Relaxed structures: Gd2O3

In Gd2O3, every Gd atom was replaced by Ga, Y or La. Each began in the structure of Gd2O3, and the atoms and the lattice relaxed within its symmetry.

Ga2O3 (P-3m1), unstable to distortion according to a learned potential, relaxed in PBE (VASP):
{"group": "P-3m1", "cell": {"a": 3.031, "c": 7.388}, "sites": [["Ga", "2d", "1/3", "2/3", 0.192], ["O", "1a", 0, 0, 0], ["O", "2d", "1/3", "2/3", 0.7082]]}
